Relaxed structures: WMoO6

Biaxial strain was applied to WMoO6 in the (001) plane. Positive strain is tensile. Indices refer to the conventional cell of the ordered crystal (P21/m). The atoms and the rest of the lattice relaxed, so that the only stress is the imposed one.

WMoO6 (P21/m), +3% biaxial strain in the (001) plane, relaxed in rev-vdW-DF2 (VASP):
{"group": "P2_1/m", "cell": {"a": 3.956, "b": 3.85, "c": 13.621, "beta": 92.0}, "sites": [["Mo", "2e", 0.0652, 0.25, 0.8992], ["O", "2e", 0.0019, 0.75, 0.9335], ["O", "2e", 0.0022, 0.25, 0.7761], ["O", "2e", 0.0071, 0.25, 0.4125], ["O", "2e", 0.4922, 0.75, 0.0866], ["O", "2e", 0.4994, 0.75, 0.4324], ["O", "2e", 0.4997, 0.25, 0.2721], ["W", "2e", 0.4496, 0.75, 0.6027]]}

WMoO6 (P21/m), +3% biaxial strain in the (001) plane, other dimensions held, relaxed in rev-vdW-DF2 (VASP):
{"group": "P2_1/m", "cell": {"a": 3.956, "b": 3.85, "c": 14.207, "beta": 91.71}, "sites": [["Mo", "2e", 0.0649, 0.25, 0.9025], ["O", "2e", 0.0021, 0.75, 0.9358], ["O", "2e", 0.0047, 0.25, 0.7846], ["O", "2e", 0.0071, 0.25, 0.4153], ["O", "2e", 0.4921, 0.75, 0.0838], ["O", "2e", 0.4979, 0.75, 0.7193], ["O", "2e", 0.4996, 0.75, 0.4348], ["W", "2e", 0.4502, 0.75, 0.5993]]}
